Relaxed structures: B4N2PAs

In B4N2PAs, every B atom was replaced by Ga or In. Each began in the structure of B4N2PAs, and the atoms and the lattice relaxed within its symmetry.

B4N2PAs (P3m1), relaxed in MS-PBEl (VASP) (doubtful: the result may have an error that comes from the set-up or the analysis):
{"group": "P3m1", "cell": {"a": 2.956, "c": 9.892}, "sites": [["As", "1b", "1/3", "2/3", 0.6875], ["B", "1b", "1/3", "2/3", 0.4777], ["B", "1b", "1/3", "2/3", 0.9884], ["B", "1c", "2/3", "1/3", 0.2652], ["B", "1c", "2/3", "1/3", 0.7778], ["N", "1c", "2/3", "1/3", 0.428], ["N", "1c", "2/3", "1/3", 0.9377], ["P", "1b", "1/3", "2/3", 0.1878]]}

Ga4N2PAs (P3m1), relaxed in r2SCAN (VASP) (doubtful: the result may have an error that comes from the set-up or the analysis):
{"group": "P3m1", "cell": {"a": 3.549, "c": 11.852}, "sites": [["As", "1b", "1/3", "2/3", 0.6833], ["Ga", "1b", "1/3", "2/3", 0.4761], ["Ga", "1b", "1/3", "2/3", 0.9876], ["Ga", "1c", "2/3", "1/3", 0.2661], ["Ga", "1c", "2/3", "1/3", 0.7771], ["N", "1c", "2/3", "1/3", 0.4322], ["N", "1c", "2/3", "1/3", 0.9414], ["P", "1b", "1/3", "2/3", 0.1862]]}

Ga4N2PAs (P3m1), relaxed in PBEsol (VASP) (doubtful: the result may have an error that comes from the set-up or the analysis):
{"group": "P3m1", "cell": {"a": 3.536, "c": 11.867}, "sites": [["As", "1b", "1/3", "2/3", 0.6825], ["Ga", "1b", "1/3", "2/3", 0.4745], ["Ga", "1b", "1/3", "2/3", 0.9876], ["Ga", "1c", "2/3", "1/3", 0.2665], ["Ga", "1c", "2/3", "1/3", 0.7787], ["N", "1c", "2/3", "1/3", 0.4321], ["N", "1c", "2/3", "1/3", 0.9422], ["P", "1b", "1/3", "2/3", 0.1859]]}

Ga4N2PAs (P3m1), relaxed in MS-PBEl (VASP) (doubtful: the result may have an error that comes from the set-up or the analysis):
{"group": "P3m1", "cell": {"a": 3.57, "c": 11.897}, "sites": [["As", "1b", "1/3", "2/3", 0.6836], ["Ga", "1b", "1/3", "2/3", 0.4745], ["Ga", "1b", "1/3", "2/3", 0.9881], ["Ga", "1c", "2/3", "1/3", 0.2659], ["Ga", "1c", "2/3", "1/3", 0.7783], ["N", "1c", "2/3", "1/3", 0.4312], ["N", "1c", "2/3", "1/3", 0.9418], ["P", "1b", "1/3", "2/3", 0.1866]]}

In4N2PAs (P3m1), relaxed in r2SCAN (VASP) (doubtful: the result may have an error that comes from the set-up or the analysis):
{"group": "P3m1", "cell": {"a": 3.865, "c": 12.951}, "sites": [["As", "1b", "1/3", "2/3", 0.6818], ["In", "1b", "1/3", "2/3", 0.4767], ["In", "1b", "1/3", "2/3", 0.9882], ["In", "1c", "2/3", "1/3", 0.2654], ["In", "1c", "2/3", "1/3", 0.7761], ["N", "1c", "2/3", "1/3", 0.4339], ["N", "1c", "2/3", "1/3", 0.9429], ["P", "1b", "1/3", "2/3", 0.1851]]}

In4N2PAs (P3m1), relaxed in PBEsol (VASP) (doubtful: the result may have an error that comes from the set-up or the analysis):
{"group": "P3m1", "cell": {"a": 3.842, "c": 12.95}, "sites": [["As", "1b", "1/3", "2/3", 0.6809], ["In", "1b", "1/3", "2/3", 0.4756], ["In", "1b", "1/3", "2/3", 0.9881], ["In", "1c", "2/3", "1/3", 0.2659], ["In", "1c", "2/3", "1/3", 0.7774], ["N", "1c", "2/3", "1/3", 0.4339], ["N", "1c", "2/3", "1/3", 0.9435], ["P", "1b", "1/3", "2/3", 0.1847]]}

In4N2PAs (P3m1), relaxed in MS-PBEl (VASP) (doubtful: the result may have an error that comes from the set-up or the analysis):
{"group": "P3m1", "cell": {"a": 3.889, "c": 13.02}, "sites": [["As", "1b", "1/3", "2/3", 0.682], ["In", "1b", "1/3", "2/3", 0.4761], ["In", "1b", "1/3", "2/3", 0.9877], ["In", "1c", "2/3", "1/3", 0.2655], ["In", "1c", "2/3", "1/3", 0.7762], ["N", "1c", "2/3", "1/3", 0.4342], ["N", "1c", "2/3", "1/3", 0.9431], ["P", "1b", "1/3", "2/3", 0.1852]]}
